Trigonal Hf2SnSe3Te3 from first principles

Hf2SnSe3Te3 was modelled from Hf2TiSe3Te3 (P3m1; itself made from HfSe2 by substitution) by replacing Ti by Sn.

r2SCAN+D3(BJ): meta-GGA DFT (VASP), gave the structure
HSE06+D3(BJ): hybrid DFT (VASP), at the r2SCAN+D3(BJ) geometry
rev-vdW-DF2: plane-wave DFT (VASP), relaxed for itself
LDA+SOC: plane-wave DFT (GPAW), at the r2SCAN+D3(BJ) geometry

Computing times, on virtual CPUs of a shared Intel Xeon server
Method | k-points | One run
r2SCAN+D3(BJ) (VASP) | 11×11×2 | not given
r2SCAN+D3(BJ) (GPAW) | 11×11×2 | 4.9 min on 6 CPUs
rev-vdW-DF2 (VASP) | 11×11×2 | not given
LDA+SOC (GPAW) | 11×11×2 | 6.4 min on 2 CPUs
MS1 (VASP) | 11×11×2 | not given
r2SCAN+rVV10 (VASP) | 11×11×2 | not given
HSE06+D3(BJ) (VASP) | 10×10×2 | not given
HSE12s (VASP) | 10×10×2 | not given
One run is the wall time to compute the 9-atom cell from scratch, at fixed geometry with those k-points, plus any analysis of its bands, orbitals and charges, which differs between methods. HSE06+D3(BJ) (VASP) takes its exact exchange from every second k-point along each axis.

HSE06+D3(BJ) tends to make a metal's bands too wide and its moments too large, so a GGA is often nearer to measurement. The density of states is a broadened average over interpolated bands, and can be 20% or more from the value at the Fermi level itself. A review of the runs doubts the density of states, as the average over energy may be far from the value at the Fermi level itself, and can even change the other way. A review of the runs doubts the density of states from r2SCAN+D3(BJ) (VASP), r2SCAN+rVV10 (VASP) and MS1 (VASP), as the k-mesh, or the interpolation on it, may be too coarse.

data_Hf2SnSe3Te3
_symmetry_space_group_name_H-M 'P3m1'
_symmetry_Int_Tables_number 156
_cell_length_a 3.893
_cell_length_b 3.893
_cell_length_c 19.667
_cell_angle_alpha 90
_cell_angle_beta 90
_cell_angle_gamma 120
loop_
_atom_site_label
_atom_site_fract_x
_atom_site_fract_y
_atom_site_fract_z
Sn1 0 0 0.6656
Se1 0.6667 0.3333 0.2544
Se2 0.3333 0.6667 0.4058
Se3 0.6667 0.3333 0.9247
Te1 0.3333 0.6667 0.0902
Te2 0.6667 0.3333 0.5727
Te3 0.3333 0.6667 0.7585
Hf1 0 0 0.9982
Hf2 0 0 0.33

Method | Formation energy (eV/atom) | Volume per atom (Å³) | Density of states at E_F (states/eV per atom)
r2SCAN+D3(BJ) | −0.957 | 28.68 | 0.17
HSE06+D3(BJ) | n/a | n/a | 0.11
rev-vdW-DF2 | −0.804 | 28.38 | 0.32
LDA+SOC | n/a | n/a | 0.28

It has no band gap in r2SCAN+D3(BJ). It has none in HSE06+D3(BJ) or HSE12s either.